Tetragonal Fe2AgSe2 from first principles

This crystal was modelled from Fe2TlSe2 (I4/mmm) by replacing Tl by Ag.

The geometry is from PBEsol (VASP, 450 eV cutoff) under symmetry constraints. Single-point runs followed with the hybrid HSE06 (VASP). Values from the machine-learned potential PET-OMat-S follow a separate relaxation.

Computing times, on virtual CPUs of a shared Intel Xeon server
Method | k-points | One run
PBEsol (VASP) | 11×11×11 | not given
revTPSS (VASP) | 11×11×11 | not given
HSE06 (VASP) | 6×6×6 | not given
PET-OMat-S | n/a | under 1 s on 1 CPU
PBEsol+DMFT (w2dynamics) | 10×10×10 | 11 min on 8 CPUs
One run is the wall time to compute the 5-atom cell from scratch, at fixed geometry with those k-points, plus any analysis of its bands, orbitals and charges, which differs between methods. DMFT's k-points and times are for primitive cells, which can have fewer atoms, and one run covers its bands and all the iterations of its loop.

A machine-learned potential finds that this structure, once disturbed, distorts and gains at least 64 meV per atom. The anisotropy is the energy with the spins across an axis, as a mean over such directions, less that with them along it. Here that axis is the crystal's main axis of symmetry. It is the spin-orbit part alone, with no dipolar or shape energy, for a perfectly ordered crystal at 0 K, from the magnetic force theorem on a finer k-mesh than the one listed (in the first method, 19×19×19). In tests on 17 metals, PBEsol gave the measured sign for 16, but came within a factor of two for only 10. A semiconductor whose gap it closes can get the wrong sign, as MnTe did. Bulk Fe2AgSe2 was computed with parallel spins. At its relaxed geometry under PBEsol, the lower of two antiparallel starts ends within 15 meV per magnetic atom, so the true order is left open.

Property | Method and value
Formation energy (eV/atom) | PBEsol gives 0.009, PET-OMat-S gives 0.007
Spin moment per atom (μB) | PBEsol gives 0.77, HSE06 gives 1.23
Volume per atom (Å³) | PBEsol gives 16.58, PET-OMat-S gives 17.91
Magnetocrystalline anisotropy (positive for an easy axis), in meV/atom | PBEsol gives 0.123

It has no band gap in PBEsol, and the states at the Fermi level are mainly Fe d. Dynamical mean-field theory (PBEsol+DMFT in w2dynamics; U = 6.6 eV and J = 0.82 eV on Fe d; a static U of 3 eV on Se p) describes the paramagnet at 600 K. Such results depend on U and J, and some true Mott insulators stay metals. The paramagnet is a bad metal, in which d electrons of Fe scatter too strongly to form quasiparticles, so it has no mass enhancement. It has unscreened d moments of up to 1.9 μB.

At 0 K, PET-OMat-S finds it unstable against strain.

{"space_group": "I4/mmm (No. 139)", "abc_angstrom": [3.42, 3.42, 14.173], "angles": [90, 90, 90], "sites": [["Fe", "4d", 0, 0.5, 0.25], ["Se", "4e", 0, 0, 0.3699], ["Ag", "2a", 0, 0, 0]]}